Computed properties of HfZrPtS6 (P3m1)

HfZrPtS6 was modelled from HfTiPtS6 (P3m1; itself made from HfS2 by substitution) by replacing Ti by Zr.

r2SCAN+rVV10: meta-GGA DFT (our DFT code), gave the structure
G0W0@PBEsol: many-body GW (VASP), at the r2SCAN+rVV10 geometry
rVV10: plane-wave DFT (our DFT code), relaxed for itself

Computing times, on virtual CPUs of a shared AMD EPYC server
Method | k-points | One run
r2SCAN+rVV10 (our DFT code) | 11×11×2 | 79 s on 1 CPU
rVV10 (our DFT code) | 11×11×2 | 55 s on 1 CPU
HSE06 (VASP) | 10×10×2 | not given
HSE12 (VASP) | 6×6×1 | not given
G0W0@PBEsol (VASP) | 6×6×1 | not given
evGW0@PBEsol (VASP) | 5×5×1 | not given
One run is the wall time to compute the 9-atom cell from scratch, at fixed geometry with those k-points, plus any analysis of its bands, orbitals and charges, which differs between methods. HSE06 (VASP) takes its exact exchange from every second k-point along each axis.

The G0W0@PBEsol k-mesh misses a band edge, which was reached by a step of 0.08 eV along the r2SCAN+rVV10 bands. Spin-orbit coupling is left out of the properties listed below, though the crystal holds Pt. The formation energy's elemental references include the S8 molecule.

The crystal is trigonal (P3m1). Its primitive cell in POSCAR format:
HfZrPtS6
1.0
3.6103 0 0
-1.8052 3.1266 0
0 0 16.9742
S Zr Hf Pt
6 1 1 1
Direct
0.6667 0.3333 0.2627
0.3333 0.6667 0.0941
0.6667 0.3333 0.5742
0.3333 0.6667 0.4036
0.6667 0.3333 0.9205
0.3333 0.6667 0.7448
0 0 0.0073
0 0 0.6596
0 0 0.3332

At 0 K, r2SCAN+rVV10 finds no imaginary vibration at the zone centre.

Property | r2SCAN+rVV10 | G0W0@PBEsol | rVV10
Band gap (eV) | 0.86 | 1.39 | 0.57
Formation energy (eV/atom) | −1.420 | n/a | −1.286
Volume per atom (Å³) | 21.29 | n/a | 21.69
Bulk modulus (GPa) | n/a | n/a | 44

In r2SCAN+rVV10 the gap is indirect; the valence edge is mainly S p; the conduction edge is mainly Zr d. The self-consistent evGW0@PBEsol in the program VASP gives a band gap of 1.47 eV. Local-orbital LDA in the program SIESTA disagrees on the band gap, giving 0.13 eV. BEEF-vdW in the program VASP disagrees on the volume per atom, giving 23.40 Å³.